Monoclinic PtPdV6SiGe3 from first principles

This crystal was modelled from PtPdNi6Si4 (Pm; itself made from Ni2Si by substitution) by replacing Ni by V, then replacing 75% of the Si by Ge in an ordered pattern.

Our DFT code relaxed the cell in r2SCAN, with our DFT code's soft PAW datasets, plane waves to 500 eV, Gaussian smearing of 0.1 eV. That geometry also served for the hybrid HSE06 (our DFT code). A copy was also relaxed with PBEsol (our DFT code) and the machine-learned potential PET-OMat-S.

Computing times, on virtual CPUs of a shared AMD EPYC server
Method | k-points | One run
r2SCAN (our DFT code) | 6×7×4 | 2.5 min on 1 CPU
r2SCAN (VASP) | 6×7×4 | not given
PBEsol (our DFT code) | 6×7×4 | 98 s on 1 CPU
MS-PBEl (VASP) | 6×7×4 | not given
HISS (our DFT code) | 6×7×4 | 2.9 min on 6 CPUs
HSE06 (our DFT code) | 6×7×4 | 2.2 min on 6 CPUs
PET-OMat-S | n/a | under 1 s on 1 CPU
One run is the wall time to compute the 12-atom cell from scratch, at fixed geometry with those k-points, plus any analysis of its bands, orbitals and charges, which differs between methods.

HSE06 tends to make a metal's bands too wide and its moments too large, so a GGA is often nearer to measurement. The density of states is a broadened average over interpolated bands, and can be 20% or more from the value at the Fermi level itself.

The crystal is monoclinic (Pm). Its primitive cell in POSCAR format:
PtPdV6SiGe3
1.0
0 -0.4162 5.2779
-4.1012 0 0
0 -7.6931 -0.0654
Si Ge V Pd Pt
1 3 6 1 1
Direct
0.2979 0.5 0.3775
0.6814 0 0.1225
0.2031 0 0.8718
0.8239 0.5 0.631
0.1507 0 0.2048
0.8553 0.5 0.2922
0.3951 0.5 0.0489
0.9115 0.5 0.9712
0.7033 0 0.7944
0.0656 0 0.5466
0.5635 0 0.4474
0.3487 0.5 0.6918

Method | Formation energy (eV/atom) | Volume per atom (Å³) | Bulk modulus (GPa) | Density of states within 0.4 eV of E_F (states/eV per atom)
r2SCAN | −0.334 | 13.89 | n/a | 0.68
HSE06 | n/a | n/a | n/a | 0.44
PBEsol | −0.364 | 13.63 | n/a | 0.78
PET-OMat-S | −0.318 | 14.18 | 166 | n/a

It has no band gap in r2SCAN, and the states at the Fermi level are mainly V d. It has none in HISS or HSE06 either.

At 0 K, PET-OMat-S finds no imaginary vibration in a supercell of 48 atoms.